Trigonal La2CoCuO6 from first principles

The starting structure is a calculated one from the Alexandria database (agm002298793).

How was it computed?
r2SCAN: meta-GGA DFT (our DFT code), gave the structure
PBEsol: plane-wave DFT (our DFT code), relaxed for itself

Computing times, on virtual CPUs of a shared AMD EPYC server
Method | k-points | One run
r2SCAN (our DFT code) | 7×7×7 | 50 s on 2 CPUs
r2SCAN (GPAW) | 7×7×7 | not given
PBEsol (our DFT code) | 7×7×7 | 81 s on 1 CPU
r2SCAN+rVV10 (our DFT code) | 7×7×7 | 77 s on 1 CPU
One run is the wall time to compute the 10-atom cell from scratch, at fixed geometry with those k-points, plus any analysis of its bands, orbitals and charges, which differs between methods.

r2SCAN often misses the gap of magnetic compounds like this one. Bulk La2CoCuO6 was computed with parallel spins. At its relaxed geometry under PBEsol, one antiparallel start ends about 30 meV per magnetic atom higher, and no other order was tried. That test may not hold for r2SCAN, which finds much larger moments.

Where are the atoms?
The crystal is trigonal (R-3). Its primitive cell in JSON:
{"lattice_angstrom": [[2.7645, 1.5961, 4.3783], [-2.7645, 1.5961, 4.3783], [0.0, -3.1921, 4.3783]], "species": ["O", "O", "O", "O", "O", "O", "Co", "Cu", "La", "La"], "fractional": [[0.251, 0.6897, 0.8056], [0.749, 0.3103, 0.1944], [0.8056, 0.251, 0.6897], [0.1944, 0.749, 0.3103], [0.6897, 0.8056, 0.251], [0.3103, 0.1944, 0.749], [0.5, 0.5, 0.5], [0.0, 0.0, 0.0], [0.25, 0.25, 0.25], [0.75, 0.75, 0.75]]}

What does the calculation predict?
Property | Method and value
Formation energy (eV/atom) | PBEsol gives −2.221
Spin moment per atom (μB) | PBEsol gives 0.20
Volume per atom (Å³) | PBEsol gives 11.19
Bulk modulus (GPa) | PBEsol gives 180

The hybrid HSE06 in our DFT code has no result, as its electronic state failed the program's own checks. PBEsol+DMFT in the program w2dynamics has no result, as it moved more charge than its fixed density allows.

What is known of its stability?
At 0 K, PBEsol finds no imaginary vibration at the zone centre, though the machine-learned potential SevenNet-l3i5 finds it unstable, with imaginary vibration at the zone centre (down to 32i cm⁻¹).